Computed properties of SrLaTi2O6 (I-42m)

The starting structure is a calculated one, made by putting other elements into a structure from the Materials Project or the Crystallography Open Database and relaxing it with the learned potential PET-OMat.

Method
We optimised the atoms and lattice with plane-wave r2SCAN in our DFT code, keeping the symmetry. For comparison we relaxed it with PBEsol (our DFT code) and the machine-learned potential MACE-MPA-0.

Computing times, on virtual CPUs of a shared AMD EPYC server
Method | k-points | One run
r2SCAN (our DFT code) | 8×8×8 | 65 s on 1 CPU
r2SCAN (VASP) | 8×8×8 | not given
PBEsol (our DFT code) | 8×8×8 | 41 s on 1 CPU
r2SCAN+rVV10 (our DFT code) | 8×8×8 | 59 s on 2 CPUs
r2SCAN-L (VASP) | 8×8×8 | not given
HSE06 (our DFT code) | 8×8×8 | 55 s on 8 CPUs
MACE-MPA-0 | n/a | under 1 s on 1 CPU
PBEsol+DMFT (w2dynamics) | 8×8×8 | not given
One run is the wall time to compute the 10-atom cell from scratch, at fixed geometry with those k-points, plus any analysis of its bands, orbitals and charges, which differs between methods. DMFT's k-points and times are for primitive cells, which can have fewer atoms, and one run covers its bands and all the iterations of its loop.

The density of states is a broadened average over interpolated bands, and can be 20% or more from the value at the Fermi level itself.

Structure
data_SrLaTi2O6
_symmetry_space_group_name_H-M 'I-42m'
_symmetry_Int_Tables_number 121
_cell_length_a 5.52
_cell_length_b 5.52
_cell_length_c 7.905
_cell_angle_alpha 90
_cell_angle_beta 90
_cell_angle_gamma 90
loop_
_atom_site_label
_atom_site_fract_x
_atom_site_fract_y
_atom_site_fract_z
O1 0 0.5 0
O2 0.2892 0.2892 0.2454
Ti1 0 0.5 0.25
Sr1 0 0 0
La1 0 0 0.5

Stability
At 0 K, PBEsol finds it unstable, with imaginary vibration at the zone centre (down to 41i cm⁻¹).

Properties
Method | Formation energy (eV/atom) | Volume per atom (Å³) | Density of states at E_F (states/eV per atom) | Highest phonon at Γ (cm⁻¹)
r2SCAN | −3.517 | 12.04 | 0.28 | n/a
PBEsol | −3.321 | 11.83 | 0.27 | 738
MACE-MPA-0 | −3.361 | 12.33 | n/a | 636

It has no band gap in r2SCAN, and the states at the Fermi level are mainly Ti d. It has none in HSE06 either. Dynamical mean-field theory (PBEsol+DMFT in w2dynamics; U = 4.6 eV and J = 0.57 eV on Ti d; a static U of 8 eV on O p; no 4f states) describes the paramagnet at 600 K. Such results depend on U and J, and some true Mott insulators stay metals. The paramagnet is a Fermi liquid. It has a mass enhancement of 1.4 and no large unscreened d moment.